Relaxed structures: CoNiSi4

In CoNiSi4, one Ni atom in 4 was replaced by Cu or Ir. All runs used one cell of 24 atoms, in which the atoms and the lattice relaxed.

Ir substituting for Ni in CoNiSi4 (R-3m), 1 in 4, relaxed in PBEsol (VASP):
{"group": "R-3m", "cell": {"a": 7.598, "c": 18.663}, "sites": [["Co", "3b", 0, 0, 0.5], ["Co", "9d", 0, 0.5, 0.5], ["Ir", "3a", 0, 0, 0], ["Ni", "9e", 0, 0.5, 0], ["Si", "6c", 0, 0, 0.1301], ["Si", "6c", 0, 0, 0.3769], ["Si", "18h", 0.0003, 0.5001, 0.1269], ["Si", "18h", 0.0102, 0.5051, 0.3783]]}
